Relaxed structures: W6MoN7

The amount of Cl in W6MoN7 was varied, by putting it in place of one N atom (site 2 of 4) in cells of 42 and 14 atoms. In each cell the atoms and the lattice relaxed.

W6MoN7 (P-6m2), relaxed in r2SCAN+D3(BJ)-ATM:
{"group": "P-6m2", "cell": {"a": 2.847, "c": 20.204}, "sites": [["Mo", "1b", 0, 0, 0.5], ["N", "1e", "2/3", "1/3", 0], ["N", "2i", "2/3", "1/3", 0.1437], ["N", "2i", "2/3", "1/3", 0.2862], ["N", "2i", "2/3", "1/3", 0.425], ["W", "2g", 0, 0, 0.0716], ["W", "2g", 0, 0, 0.2146], ["W", "2g", 0, 0, 0.3574]]}

Cl substituting for N (site 2 of 4) in W6MoN7 (P-6m2), 4.76% Cl, relaxed in r2SCAN:
{"group": "P-62m", "cell": {"a": 4.972, "c": 20.563}, "sites": [["Cl", "1a", 0, 0, 0], ["Mo", "3g", 0, 0.3281, 0.5], ["N", "2c", "1/3", "2/3", 0], ["N", "2e", 0, 0, 0.1556], ["N", "2e", 0, 0, 0.2903], ["N", "2e", 0, 0, 0.4255], ["N", "4h", "1/3", "2/3", 0.1546], ["N", "4h", "1/3", "2/3", 0.2901], ["N", "4h", "1/3", "2/3", 0.4254], ["W", "6i", 0, 0.3256, 0.2206], ["W", "6i", 0, 0.3348, 0.3601], ["W", "6i", 0, 0.3823, 0.0784]]}

Cl substituting for N (site 2 of 4) in W6MoN7 (P-6m2), 4.76% Cl, relaxed in PBEsol:
{"group": "P-62m", "cell": {"a": 4.949, "c": 20.404}, "sites": [["Cl", "1a", 0, 0, 0], ["Mo", "3g", 0, 0.3323, 0.5], ["N", "2c", "1/3", "2/3", 0], ["N", "2e", 0, 0, 0.1535], ["N", "2e", 0, 0, 0.2903], ["N", "2e", 0, 0, 0.4268], ["N", "4h", "1/3", "2/3", 0.1534], ["N", "4h", "1/3", "2/3", 0.29], ["N", "4h", "1/3", "2/3", 0.4269], ["W", "6i", 0, 0.3271, 0.2202], ["W", "6i", 0, 0.3346, 0.3603], ["W", "6i", 0, 0.3729, 0.0787]]}

Cl substituting for N (site 2 of 4) in W6MoN7 (P-6m2), 14.3% Cl, relaxed in r2SCAN:
14
Lattice="2.8619 0 0 -1.431 2.4785 0 0 0 21.9565" pbc="T T T"
Cl 1.417 2.368 0.013
W 1.417 2.368 2.369
N 1.417 0.716 3.805
W 1.417 2.368 5.238
N 1.417 0.716 6.658
W 1.417 2.368 8.111
N 1.417 0.716 9.466
Mo 1.417 2.368 10.991
N 1.417 0.716 12.516
W 1.417 2.368 13.871
N 1.417 0.716 15.323
W 1.417 2.368 16.743
N 1.417 0.716 18.176
W 1.417 2.368 19.613

Cl substituting for N (site 2 of 4) in W6MoN7 (P-6m2), 14.3% Cl, relaxed in PBEsol:
14
Lattice="2.8497 0 0 -1.4249 2.4679 0 0 0 21.7923" pbc="T T T"
Cl 1.411 2.358 0.012
W 1.411 2.358 2.344
N 1.411 0.713 3.756
W 1.411 2.358 5.193
N 1.411 0.713 6.607
W 1.411 2.358 8.055
N 1.411 0.713 9.42
Mo 1.411 2.358 10.909
N 1.411 0.713 12.397
W 1.411 2.358 13.762
N 1.411 0.713 15.21
W 1.411 2.358 16.624
N 1.411 0.713 18.061
W 1.411 2.358 19.473

Cl substituting for N (site 2 of 4) in W6MoN7 (P-6m2), 14.3% Cl, relaxed in r2SCAN+D3(BJ)-ATM:
14
Lattice="2.8564 0 0 -1.4282 2.4737 0 0 0 21.9223" pbc="T T T"
Cl 1.414 2.364 0.013
W 1.414 2.364 2.362
N 1.414 0.715 3.797
W 1.414 2.364 5.229
N 1.414 0.715 6.648
W 1.414 2.364 8.098
N 1.414 0.715 9.454
Mo 1.414 2.364 10.974
N 1.414 0.715 12.494
W 1.414 2.364 13.849
N 1.414 0.715 15.299
W 1.414 2.364 16.719
N 1.414 0.715 18.15
W 1.414 2.364 19.585
